Relaxed structures: Ta2MoCo9

One point defect at a time was put into Ta2MoCo9: Co vacancy (next to 8 Co, 1 Mo and 3 Ta); Ta vacancy. The perfect cell has 36 atoms. Its lattice was held, and the atoms relaxed.

A neutral Co vacancy (next to 8 Co, 1 Mo and 3 Ta) in Ta2MoCo9 (P-3m1), 36-atom cell, relaxed in r2SCAN:
35
Lattice="2.5346 4.3901 -6.2064 2.5346 -4.3901 -6.2064 -5.0692 0 -6.2064" pbc="T T T"
Mo 0.041 0.023 -15.568
Co -1.241 -0.737 -13.488
Co 1.245 -0.734 -13.474
Co -0.005 1.451 -13.467
Ta -2.484 -1.536 -11.397
Ta 2.537 -1.463 -11.395
Co 3.811 0.716 -11.362
Co -2.545 2.937 -11.364
Ta -0.049 3.001 -11.388
Co 0.022 -1.425 -11.344
Co -1.254 0.728 -11.35
Co 1.235 0.758 -11.344
Co 0.01 -4.381 -9.292
Co -3.783 -2.212 -9.329
Co -1.255 -2.187 -9.292
Co 1.248 -2.196 -9.32
Co -2.529 -0.002 -9.309
Mo 0.004 0.015 -9.302
Co 2.54 -0.004 -9.314
Co -3.794 2.192 -9.304
Co -1.283 2.205 -9.298
Co 1.261 2.208 -9.316
Co 2.51 -2.941 -7.296
Co -3.828 -0.746 -7.296
Co -1.274 -0.712 -7.25
Co 1.256 -0.735 -7.259
Co -0.017 1.45 -7.265
Co 1.291 3.667 -7.26
Ta -0.018 -2.927 -7.212
Ta -2.586 1.435 -7.153
Ta 2.531 1.448 -7.234
Co 0.004 -1.448 -5.144
Co -1.226 0.732 -5.14
Co 1.284 0.696 -5.148
Mo 0.018 0.001 -3.116

A neutral Co vacancy (next to 8 Co, 1 Mo and 3 Ta) in Ta2MoCo9 (P-3m1), 36-atom cell, relaxed in PBEsol:
35
Lattice="2.5264 4.3758 -6.1885 2.5264 -4.3758 -6.1885 -5.0528 0 -6.1885" pbc="T T T"
Mo 0.039 0.021 -15.52
Co -1.237 -0.731 -13.452
Co 1.239 -0.733 -13.438
Co -0.006 1.447 -13.43
Ta -2.476 -1.531 -11.36
Ta 2.53 -1.458 -11.36
Ta -0.049 2.991 -11.353
Co 0.023 -1.421 -11.31
Co -1.249 0.725 -11.317
Co 3.802 0.713 -11.332
Co 1.232 0.755 -11.311
Co -2.537 2.93 -11.332
Co 0.009 -4.365 -9.267
Co -3.773 -2.203 -9.301
Co -1.249 -2.182 -9.267
Co 1.246 -2.189 -9.292
Co -2.521 -0.002 -9.282
Mo 0.006 0.015 -9.275
Co 2.533 -0.002 -9.288
Co -3.779 2.185 -9.276
Co -1.279 2.195 -9.269
Co 1.256 2.2 -9.291
Co 2.502 -2.933 -7.273
Co -3.818 -0.743 -7.273
Ta -0.018 -2.918 -7.194
Co -1.268 -0.711 -7.232
Co 1.254 -0.733 -7.238
Co -0.019 1.445 -7.244
Ta 2.521 1.444 -7.215
Co 1.286 3.656 -7.241
Ta -2.578 1.43 -7.134
Co 0.003 -1.443 -5.129
Co -1.223 0.731 -5.123
Co 1.279 0.694 -5.132
Mo 0.018 0.001 -3.107

A neutral Co vacancy (next to 8 Co, 1 Mo and 3 Ta) in Ta2MoCo9 (P-3m1), 36-atom cell, relaxed in r2SCAN+rVV10:
35
Lattice="2.5275 4.3778 -6.1891 2.5275 -4.3778 -6.1891 -5.055 0 -6.1891" pbc="T T T"
Mo 0.043 0.024 -15.528
Co -1.238 -0.734 -13.451
Co 1.242 -0.733 -13.436
Co -0.006 1.447 -13.429
Ta -2.476 -1.534 -11.365
Ta 2.53 -1.459 -11.363
Ta -0.051 2.995 -11.356
Co 0.023 -1.421 -11.312
Co -1.25 0.726 -11.319
Co 3.801 0.714 -11.332
Co 1.233 0.756 -11.314
Co -2.538 2.929 -11.333
Co 0.01 -4.369 -9.266
Co -3.773 -2.205 -9.303
Co -1.251 -2.181 -9.267
Co 1.246 -2.189 -9.293
Co -2.522 -0.002 -9.283
Mo 0.005 0.015 -9.276
Co 2.533 -0.003 -9.288
Co -3.782 2.186 -9.278
Co -1.28 2.198 -9.271
Co 1.257 2.201 -9.291
Co 2.503 -2.933 -7.274
Co -3.818 -0.744 -7.274
Ta -0.018 -2.919 -7.193
Co -1.27 -0.711 -7.23
Co 1.253 -0.733 -7.238
Co -0.018 1.446 -7.244
Ta 2.524 1.444 -7.215
Co 1.286 3.657 -7.24
Ta -2.581 1.43 -7.132
Co 0.003 -1.444 -5.131
Co -1.223 0.73 -5.125
Co 1.28 0.695 -5.134
Mo 0.018 0.001 -3.108

A neutral Ta vacancy in Ta2MoCo9 (P-3m1), 36-atom cell, relaxed in r2SCAN:
{"group": "R3", "cell": {"a": 8.78, "c": 18.619}, "sites": [["Co", "9b", 0, 0.5021, 0.9431], ["Co", "9b", 0, 0.8321, 0.7234], ["Co", "9b", 0.0007, 0.8363, 0.054], ["Co", "9b", 0.0009, 0.1665, 0.5004], ["Co", "9b", 0.0078, 0.5045, 0.6095], ["Co", "9b", 0.1625, 0.0008, 0.8362], ["Co", "9b", 0.166, 0.6676, 0.0568], ["Co", "9b", 0.1664, 0, 0.167], ["Co", "9b", 0.169, 0.8277, 0.61], ["Mo", "9b", 0.0034, 0.668, 0.8315], ["Ta", "3a", 0, 0, 0.2786], ["Ta", "3a", 0, 0, 0.6117], ["Ta", "9b", 0, 0.3308, 0.7231]]}

A neutral Ta vacancy in Ta2MoCo9 (P-3m1), 36-atom cell, relaxed in PBEsol:
{"group": "R3", "cell": {"a": 8.752, "c": 18.565}, "sites": [["Co", "9b", 0, 0.5024, 0.2764], ["Co", "9b", 0.0002, 0.8319, 0.0569], ["Co", "9b", 0.0009, 0.8363, 0.3873], ["Co", "9b", 0.0013, 0.1668, 0.8337], ["Co", "9b", 0.0087, 0.5051, 0.9427], ["Co", "9b", 0.1622, 0.0009, 0.1697], ["Co", "9b", 0.1661, 0.668, 0.3901], ["Co", "9b", 0.1666, 0.0002, 0.5002], ["Co", "9b", 0.1696, 0.8273, 0.9433], ["Mo", "9b", 0.0033, 0.6676, 0.1648], ["Ta", "3a", 0, 0, 0.6118], ["Ta", "3a", 0, 0, 0.9451], ["Ta", "9b", 0.0027, 0.3359, 0.7231]]}

A neutral Ta vacancy in Ta2MoCo9 (P-3m1), 36-atom cell, relaxed in r2SCAN+rVV10:
{"group": "R3", "cell": {"a": 8.756, "c": 18.567}, "sites": [["Co", "9b", 0, 0.5021, 0.2764], ["Co", "9b", 0.0001, 0.8321, 0.0567], ["Co", "9b", 0.0008, 0.8365, 0.3871], ["Co", "9b", 0.001, 0.1666, 0.8337], ["Co", "9b", 0.0082, 0.5047, 0.9429], ["Co", "9b", 0.1623, 0.0008, 0.1697], ["Co", "9b", 0.1661, 0.6677, 0.3901], ["Co", "9b", 0.1664, 0.0001, 0.5003], ["Co", "9b", 0.1692, 0.8275, 0.9434], ["Mo", "9b", 0.0034, 0.6679, 0.1648], ["Ta", "3a", 0, 0, 0.6119], ["Ta", "3a", 0, 0, 0.9451], ["Ta", "9b", 0.0026, 0.3359, 0.7231]]}
